BaSrNbZrO6 (Pmmm)

This crystal was modelled from Ba2HfZrO6 (P4/mmm; itself made from BaZrO3 by substitution) by replacing 50% of the Ba by Sr in an ordered pattern, then replacing Hf by Nb.

We optimised the atoms and lattice with plane-wave PBEsol, keeping the symmetry. For comparison we relaxed it with the machine-learned potential SevenNet-0.

Computing times, on virtual CPUs of a shared Intel Xeon (Granite Rapids) server
Method | k-points | One run
PBEsol | 5×5×7 | 15 s on 1 CPU
r2SCAN | 5×5×7 | 38 s on 1 CPU
SevenNet-0 | n/a | under 1 s on 1 CPU
One run is the wall time to compute the 10-atom cell from scratch, at fixed geometry with those k-points, plus any analysis of its bands, orbitals and charges, which differs between methods.

The density of states is a broadened average over interpolated bands, and can be 20% or more from the value at the Fermi level itself.

The crystal is orthorhombic (Pmmm). Its primitive cell in POSCAR format:
BaSrNbZrO6
1.0
-5.7982 0 0
0 0 -5.7993
0 -4.1001 0
O Zr Sr Ba Nb
6 1 1 1 1
Direct
0 0 0
0.7583 0.7517 0.5
0.2417 0.7517 0.5
0.5 0.5 0
0.2417 0.2483 0.5
0.7583 0.2483 0.5
0.5 0.5 0.5
0 0.5 0
0.5 0 0
0 0 0.5

Property | Method and value
Formation energy (eV/atom) | PBEsol gives −3.127, SevenNet-0 gives −2.999
Volume per atom (Å³) | PBEsol gives 13.79, SevenNet-0 gives 14.54
Bulk modulus (GPa) | SevenNet-0 gives 153
Density of states at E_F (states/eV per atom) | PBEsol gives 0.24
Highest phonon at Γ (cm⁻¹) | PBEsol gives 742, SevenNet-0 gives 645

It has no band gap in PBEsol, and the states at the Fermi level are mainly Nb d.

At 0 K, PBEsol finds it unstable, with imaginary vibration at the zone centre (down to 53i cm⁻¹).